Relaxed structures: GeS

The amount of Br in strained GeS was varied, by putting it in place of one S atom in cells of 32, 16 and 8 atoms. In each cell the atoms and the lattice normal to the strained plane relaxed.

GeS (Pnma), under +1.2% of biaxial strain in the (100) plane, relaxed in rev-vdW-DF2 (VASP):
{"group": "Pnma", "cell": {"a": 10.547, "b": 3.732, "c": 4.331}, "sites": [["Ge", "4c", 0.1234, 0.75, 0.6275], ["S", "4c", 0.15, 0.25, 0.9984]]}

Br substituting for S in GeS (Pnma), under +1.2% of biaxial strain in the (100) plane, 6.25% Br, relaxed in rev-vdW-DF2 (VASP):
32
Lattice="-7.4634 -4.3306 -0.0018 7.4634 -4.3306 -0.0018 0 0.0045 10.6125" pbc="T T T"
Ge -2.847 -6.992 1.266
Ge 0.982 -6.992 1.266
Ge -2.793 -2.747 1.304
Ge 0.928 -2.747 1.304
S 6.53 -4.294 1.483
S -0.933 -4.366 1.574
S -4.658 -4.336 1.558
S 2.792 -4.336 1.558
S -2.803 -6.527 3.682
S 0.938 -6.527 3.682
S -2.792 -2.186 3.683
S 0.926 -2.186 3.683
Ge -0.933 -0.577 3.938
Ge -4.67 -4.906 3.967
Ge -0.933 -4.903 3.988
Ge 2.804 -4.906 3.967
Ge 0.905 -8.099 6.621
Ge -3.024 -3.979 6.609
Ge 1.158 -3.979 6.609
Ge 4.693 -3.769 6.623
S -0.933 -6.45 6.87
S 2.776 -6.491 6.896
Br -0.933 -2.173 6.861
S 2.822 -2.161 6.898
S -2.826 -4.333 9.001
S 0.96 -4.333 9.001
S -6.502 -4.22 9.06
S 4.637 -4.22 9.06
Ge -4.684 -5.929 9.344
Ge -0.933 -5.942 9.276
Ge 2.818 -5.929 9.344
Ge -0.933 -1.302 9.765

Br substituting for S in GeS (Pnma), under +1.2% of biaxial strain in the (100) plane, 12.5% Br, relaxed in rev-vdW-DF2 (VASP):
16
Lattice="-3.7317 -4.3306 0.0472 3.7317 -4.3306 0.0472 0 -0.1168 10.8008" pbc="T T T"
Ge 0.895 -2.706 1.337
Ge 0.97 -7.036 1.385
S 2.799 -4.337 1.541
S -0.933 -4.358 1.631
S 0.943 -2.201 3.725
S 0.923 -6.532 3.772
Ge -0.933 -4.89 4.044
Ge 2.799 -4.921 4.062
Ge -3.031 -4.115 6.822
Ge 1.165 -4.115 6.822
Br -0.933 -2.238 6.945
S -0.933 -6.61 7.095
S -2.795 -4.359 9.245
S 0.929 -4.359 9.245
Ge -0.933 -6.03 9.495
Ge -0.933 -1.417 9.994

Br substituting for S in GeS (Pnma), under +1.2% of biaxial strain in the (100) plane, 25% Br, relaxed in rev-vdW-DF2 (VASP):
8
Lattice="-3.7317 0 0 0 -4.3318 0.1458 0 -0.3674 10.8977" pbc="T T T"
Ge -2.799 -2.684 1.369
S -0.933 -4.32 1.626
S -2.799 -2.164 3.755
Ge -0.933 -0.535 4.049
Ge -2.799 -0.379 6.842
Br -0.933 -2.531 7.061
S -2.799 -4.539 9.426
Ge -0.933 -1.644 10.046
